Relaxed structures: Hf3TiC4

One point defect at a time was put into Hf3TiC4: Ti vacancy; Hf vacancy (site 2 of 2); Ti-on-Hf antisite (site 2 of 2). The perfect cell has 32 atoms. Its lattice was held, and the atoms relaxed.

A neutral Ti vacancy in Hf3TiC4 (Pmmm), 32-atom cell, relaxed in r2SCAN (VASP):
{"group": "Fmmm", "cell": {"a": 9.147, "b": 12.913, "c": 12.924}, "sites": [["C", "8d", 0.25, 0, 0.25], ["C", "8e", 0.25, 0.25, 0], ["C", "8f", 0.25, 0.25, 0.25], ["C", "8g", 0.2317, 0, 0.5], ["C", "16m", 0, 0.122, 0.3748], ["C", "16m", 0, 0.1262, 0.1321], ["Hf", "8c", 0, 0.25, 0.25], ["Hf", "8h", 0, 0.2476, 0], ["Hf", "32p", 0.249, 0.1223, 0.1242], ["Ti", "4b", 0, 0, 0.5], ["Ti", "8i", 0, 0, 0.2491]]}

A neutral Ti vacancy in Hf3TiC4 (Pmmm), 32-atom cell, relaxed in PBEsol (VASP):
{"group": "Fmmm", "cell": {"a": 9.084, "b": 12.826, "c": 12.838}, "sites": [["C", "8d", 0.25, 0, 0.25], ["C", "8e", 0.25, 0.25, 0], ["C", "8f", 0.25, 0.25, 0.25], ["C", "8g", 0.2326, 0, 0.5], ["C", "16m", 0, 0.1215, 0.3748], ["C", "16m", 0, 0.1251, 0.1317], ["Hf", "8c", 0, 0.25, 0.25], ["Hf", "8h", 0, 0.2478, 0], ["Hf", "32p", 0.2492, 0.1224, 0.1243], ["Ti", "4b", 0, 0, 0.5], ["Ti", "8i", 0, 0, 0.2497]]}

A neutral Hf vacancy (site 2 of 2) in Hf3TiC4 (Pmmm), 32-atom cell, relaxed in r2SCAN (VASP):
{"group": "Fmm2", "cell": {"a": 9.147, "b": 12.924, "c": 12.913}, "sites": [["C", "8b", 0.25, 0.25, 0.2539], ["C", "8b", 0.25, 0.25, 0.4964], ["C", "8c", 0, 0.1246, 0.6249], ["C", "8c", 0, 0.125, 0.8747], ["C", "8c", 0, 0.129, 0.3782], ["C", "8c", 0, 0.1301, 0.1191], ["C", "8d", 0.2424, 0, 0.7557], ["C", "8d", 0.2499, 0, 0.4961], ["Hf", "4a", 0, 0, 0], ["Hf", "4a", 0, 0, 0.4944], ["Hf", "4a", 0, 0, 0.7521], ["Hf", "8c", 0, 0.2475, 0.2516], ["Hf", "8c", 0, 0.2497, 0.4983], ["Hf", "16e", 0.2475, 0.1238, 0.1267], ["Ti", "16e", 0.2479, 0.1238, 0.3743]]}

A neutral Hf vacancy (site 2 of 2) in Hf3TiC4 (Pmmm), 32-atom cell, relaxed in PBEsol (VASP):
{"group": "Fmm2", "cell": {"a": 9.084, "b": 12.838, "c": 12.826}, "sites": [["C", "8b", 0.25, 0.25, 0.2544], ["C", "8b", 0.25, 0.25, 0.496], ["C", "8c", 0, 0.1246, 0.6249], ["C", "8c", 0, 0.125, 0.8747], ["C", "8c", 0, 0.1281, 0.3773], ["C", "8c", 0, 0.1295, 0.1198], ["C", "8d", 0.2439, 0, 0.7561], ["C", "8d", 0.2499, 0, 0.4958], ["Hf", "4a", 0, 0, 0.4948], ["Hf", "4a", 0, 0, 0.7521], ["Hf", "4a", 0, 0, 0.9998], ["Hf", "8c", 0, 0.2478, 0.2515], ["Hf", "8c", 0, 0.2496, 0.4981], ["Hf", "16e", 0.2478, 0.1239, 0.1265], ["Ti", "16e", 0.2484, 0.1241, 0.3745]]}

A neutral Ti-on-Hf antisite (site 2 of 2) in Hf3TiC4 (Pmmm), 32-atom cell, relaxed in r2SCAN (VASP):
{"group": "Fmm2", "cell": {"a": 9.147, "b": 12.924, "c": 12.913}, "sites": [["C", "8b", 0.25, 0.25, 0.2539], ["C", "8b", 0.25, 0.25, 0.4962], ["C", "8c", 0, 0.1228, 0.3728], ["C", "8c", 0, 0.1232, 0.1267], ["C", "8c", 0, 0.125, 0.625], ["C", "8c", 0, 0.125, 0.8749], ["C", "8d", 0.246, 0, 0.2543], ["C", "8d", 0.25, 0, 0.4961], ["Hf", "4a", 0, 0, 0.4971], ["Hf", "4a", 0, 0, 0.7519], ["Hf", "4a", 0, 0, 0.999], ["Hf", "8c", 0, 0.2491, 0.2517], ["Hf", "8c", 0, 0.2499, 0.4981], ["Hf", "16e", 0.2491, 0.1246, 0.1256], ["Ti", "4a", 0, 0, 0.2521], ["Ti", "16e", 0.2489, 0.1244, 0.3746]]}

A neutral Ti-on-Hf antisite (site 2 of 2) in Hf3TiC4 (Pmmm), 32-atom cell, relaxed in PBEsol (VASP):
{"group": "Fmm2", "cell": {"a": 9.084, "b": 12.838, "c": 12.826}, "sites": [["C", "8b", 0.25, 0.25, 0.2543], ["C", "8b", 0.25, 0.25, 0.4958], ["C", "8c", 0, 0.1226, 0.3726], ["C", "8c", 0, 0.123, 0.127], ["C", "8c", 0, 0.125, 0.625], ["C", "8c", 0, 0.125, 0.8749], ["C", "8d", 0.2457, 0, 0.2546], ["C", "8d", 0.25, 0, 0.4957], ["Hf", "4a", 0, 0, 0.4971], ["Hf", "4a", 0, 0, 0.7519], ["Hf", "4a", 0, 0, 0.999], ["Hf", "8c", 0, 0.2491, 0.2517], ["Hf", "8c", 0, 0.2498, 0.4981], ["Hf", "16e", 0.2491, 0.1245, 0.1256], ["Ti", "4a", 0, 0, 0.2521], ["Ti", "16e", 0.2489, 0.1244, 0.3746]]}
